C5H8NO3PSe (P21/c)

C5H8NO3PSe was built from C5H8NO3PS (P21/c) by replacing S by Se. The last HSE06+D3 run on this cell left a force of 0.07 eV/Å, so it isn't at rest in the electronic state that this run found.

HSE06+D3: hybrid DFT (VASP), gave the structure
r2SCAN+D3(BJ): meta-GGA DFT (our DFT code), relaxed for itself
MACE-MPA-0+D3(BJ): machine-learned potential, relaxed for itself

Computing times, on virtual CPUs of a shared Intel Xeon server
Method | k-points | One run
HSE06+D3 (VASP) | 2×2×2 | not given
r2SCAN+D3(BJ) (our DFT code) | 3×2×2 | 99 s on 4 CPUs
r2SCAN+D4 (VASP) | 3×2×2 | not given
mTASK (VASP) | 3×2×2 | not given
DD-RSH-CAM (VASP) | 2×1×1 | not given
MACE-MPA-0+D3(BJ) | n/a | 2.2 s on 1 CPU
One run is the wall time to compute the 76-atom cell from scratch, at fixed geometry with those k-points, plus any analysis of its bands, orbitals and charges, which differs between methods. One run of DD-RSH-CAM (VASP) leaves out the run for its permittivity. Semilocal runs correct the energies, forces and stresses of HSE06+D3 (VASP) for a coarse k-mesh, and a single run's time leaves them out.

The formation energy's elemental references include diamond-cubic C and orthorhombic P. HSE06+D3 (VASP): In tests on layered crystals, this functional mostly had a layer's own lattice within 1%, but put the layers 2 to 3% too far apart. The HSE06+D3 k-mesh is coarse, which can put its gap about 0.05 eV off.

Property | HSE06+D3 | r2SCAN+D3(BJ) | MACE-MPA-0+D3(BJ)
Band gap (eV) | 3.17 | 2.31 | n/a
Formation energy (eV/atom) | n/a | −0.572 | −0.617
Volume per atom (Å³) | 10.69 | 10.43 | 11.64

In HSE06+D3 the gap is nearly direct; the conduction edge is mainly C p and N p. The hybrid DD-RSH-CAM in the program VASP disagrees on the band gap, giving 5.17 eV.

Monoclinic, P21/c (No. 14), with a = 8.024 Å, b = 11.094 Å, c = 9.150 Å, β = 94.4°
H 4e (0.093, 0.7765, 0.337), 4e (0.114, 0.0641, 0.416), 4e (0.216, 0.9074, 0.115), 4e (0.418, 0.2199, 0.416), 4e (0.106, 0.5360, 0.380), 4e (0.412, 0.0160, 0.257), 4e (0.528, 0.2085, 0.160), 4e (0.204, 0.3446, 0.269)
C 4e (0.371, 0.3032, 0.459), 4e (0.197, 0.4768, 0.437), 4e (0.371, 0.0528, 0.151), 4e (0.433, 0.1582, 0.097), 4e (0.252, 0.3717, 0.377)
N 4e (0.256, 0.9893, 0.071)
O 4e (0.033, 0.7644, 0.429), 4e (0.041, 0.1183, 0.352), 4e (0.165, 0.7796, 0.182)
P 4e (0.111, 0.6795, 0.077)
Se 4e (0.302, 0.5525, 0.037)